Relaxed structures: Sn3GeO8

One point defect at a time was put into Sn3GeO8: O vacancy (next to 1 Ge and 2 Sn); Sn vacancy. The perfect cell has 24 atoms. Its lattice was held, and the atoms relaxed.

Sn3GeO8 (R-3), relaxed in r2SCAN (VASP):
{"group": "R-3", "cell": {"a": 7.011, "c": 8.853}, "sites": [["Ge", "3a", 0, 0, 0], ["O", "6c", 0, 0, 0.352], ["O", "18f", 0.0506, 0.792, 0.1102], ["Sn", "9e", 0, 0.5, 0]]}

A neutral O vacancy (next to 1 Ge and 2 Sn) in Sn3GeO8 (R-3), 24-atom cell, relaxed in r2SCAN (VASP):
23
Lattice="-7.0107 0 0 -3.5054 -6.0715 0 3.5054 -2.0238 5.9023" pbc="T T T"
Ge -10.495 -6.058 0.015
Sn -8.763 -3.102 0.024
Sn -5.215 -3.017 0.034
O -3.459 -2.031 0.188
O -5.958 -1.271 0.944
O -5.101 -6.3 1.012
O -2.978 -4.493 1.047
O -7.566 -5.711 1.894
O -1.031 -2.779 2.046
O -5.444 -3.581 2.129
Ge -7.11 -4.234 2.82
O -3.499 -2.063 2.795
Sn -5.312 -7.064 2.92
Sn -5.264 -1.065 2.907
Sn -3.553 -4.077 3.018
O -3.515 -6.114 3.182
O -5.949 -5.291 3.904
O -1.64 -4.347 3.939
O -5.392 -7.699 4.925
O -1.044 -6.798 4.933
O -4.158 -3.56 4.933
Sn 0.204 -2.031 5.552
O -3.467 -6.029 5.838

A neutral O vacancy (next to 1 Ge and 2 Sn) in Sn3GeO8 (R-3), 24-atom cell, relaxed in PBEsol (VASP):
23
Lattice="-7.0236 0 0 -3.5118 -6.0826 0 3.5118 -2.0275 5.9129" pbc="T T T"
Ge -3.505 -6.076 0.007
Sn -8.786 -3.161 0.012
Sn -5.208 -3.033 0.029
O -3.45 -2.052 0.195
O -5.959 -1.269 0.916
O -5.109 -6.287 1.029
O -3.034 -4.504 1.056
O -7.582 -5.713 1.883
O -1.038 -2.789 2.036
O -5.465 -3.509 2.175
Ge -7.131 -4.234 2.823
O -3.487 -2.076 2.811
Sn -5.249 -1.076 2.864
Sn -1.793 -1.007 2.922
Sn -3.577 -4.101 3.04
O -3.496 -6.157 3.215
O -5.943 -5.297 3.885
O -1.644 -4.336 3.953
O -1.078 -6.836 4.917
O -4.192 -3.571 4.948
O -5.407 -7.644 4.96
Sn 0.22 -2.04 5.56
O -3.455 -6.043 5.873

A neutral Sn vacancy in Sn3GeO8 (R-3), 24-atom cell, spin-polarized, relaxed in r2SCAN (VASP):
23
Lattice="-7.0107 0 0 -3.5054 -6.0715 0 3.5054 -2.0238 5.9023" pbc="T T T"
Sn -5.258 -3.036 0
Sn -1.753 -3.036 0
Sn -3.505 0 0
Ge 0 0 0
O -3.548 -2.014 0.433
O -5.114 -6.205 0.767
O -2.946 -4.469 1.023
O -6.152 -1.413 1.088
O -0.892 -2.82 1.831
O -7.637 -5.589 1.94
O -5.383 -3.799 1.979
O -3.441 -2.005 2.731
Sn -3.505 -4.048 2.951
Ge 0 -4.048 2.951
Sn 1.753 -1.012 2.951
O -3.57 -6.091 3.171
O -1.628 -4.296 3.924
O 0.627 -2.506 3.962
O -6.119 -5.275 4.071
O -0.859 -6.682 4.814
O -4.065 -3.626 4.88
O -1.897 -1.89 5.135
O -3.463 -6.081 5.47

A neutral Sn vacancy in Sn3GeO8 (R-3), 24-atom cell, spin-polarized, relaxed in PBEsol (VASP):
23
Lattice="-7.0236 0 0 -3.5118 -6.0826 0 3.5118 -2.0275 5.9129" pbc="T T T"
Sn -5.268 -3.041 0
Sn -1.756 -3.041 0
Sn -3.512 0 0
Ge 0 0 0
O -3.543 -2.016 0.433
O -5.123 -6.227 0.81
O -2.951 -4.491 1.003
O -6.117 -1.389 1.057
O -0.901 -2.849 1.835
O -7.643 -5.6 1.945
O -5.395 -3.819 1.963
O -3.478 -2.025 2.749
Sn -3.512 -4.055 2.956
Ge 0 -4.055 2.956
Sn 1.756 -1.014 2.956
O -3.546 -6.085 3.164
O -1.628 -4.291 3.95
O 0.62 -2.51 3.967
O -6.122 -5.262 4.078
O -0.906 -6.721 4.856
O -4.073 -3.619 4.91
O -1.9 -1.884 5.103
O -3.481 -6.094 5.48
